Computed properties of V2AgGa (P21/m)

This crystal was built from V2CuGa (P21/m) by replacing Cu by Ag.

We optimised the atoms and lattice with plane-wave r2SCAN in our DFT code, keeping the symmetry. For comparison we relaxed it with the hybrid HSE06 (our DFT code), PBEsol (our DFT code) and the machine-learned potential MACE-MPA-0.

Computing times, on virtual CPUs of a shared Intel Xeon server
Method | k-points | One run
r2SCAN (our DFT code) | 9×11×4 | 2.8 min on 1 CPU
PBEsol (our DFT code) | 9×11×4 | 2.1 min on 1 CPU
r2SCAN+D3(BJ) (our DFT code) | 9×11×4 | 1.9 min on 1 CPU
HSE06 (our DFT code) | 7×9×3 | 1.9 min on 4 CPUs
HSE12s (our DFT code) | 7×9×3 | 2 min on 4 CPUs
MACE-MPA-0 | n/a | under 1 s on 1 CPU
One run is the wall time to compute the 8-atom cell from scratch, at fixed geometry with those k-points, plus any analysis of its bands, orbitals and charges, which differs between methods.

HSE06 tends to make a metal's bands too wide and its moments too large, so a GGA is often nearer to measurement. The density of states is a broadened average over interpolated bands, and can be 20% or more from the value at the Fermi level itself.

data_V2AgGa
_symmetry_space_group_name_H-M 'P21/m'
_symmetry_Int_Tables_number 11
_cell_length_a 4.266
_cell_length_b 3.123
_cell_length_c 8.885
_cell_angle_alpha 90
_cell_angle_beta 94.81
_cell_angle_gamma 90
loop_
_atom_site_label
_atom_site_fract_x
_atom_site_fract_y
_atom_site_fract_z
V1 0.0192 0.75 0.1094
V2 0.5186 0.25 0.1119
Ag1 0.4168 0.25 0.6269
Ga1 0.0743 0.25 0.3466

Property | r2SCAN | HSE06 | PBEsol | MACE-MPA-0
Formation energy (eV/atom) | −0.012 | −0.044 | −0.037 | −0.013
Volume per atom (Å³) | 14.75 | 14.70 | 14.43 | 15.00
Bulk modulus (GPa) | 140 | n/a | 147 | 121
Density of states within 0.4 eV of E_F (states/eV per atom) | 0.69 | 0.42 | 0.74 | n/a
Shear modulus (GPa) | 57 | n/a | 56 | 34
Debye temperature from elasticity (K) | 365 | n/a | 363 | 284

It has no band gap in r2SCAN, and the states at the Fermi level are mainly V d. It has none in HSE06 or HSE12s either. VdW-DF2 in the program VASP disagrees on the volume per atom, giving 16.55 Å³.

At 0 K, PBEsol finds no imaginary vibration at the zone centre.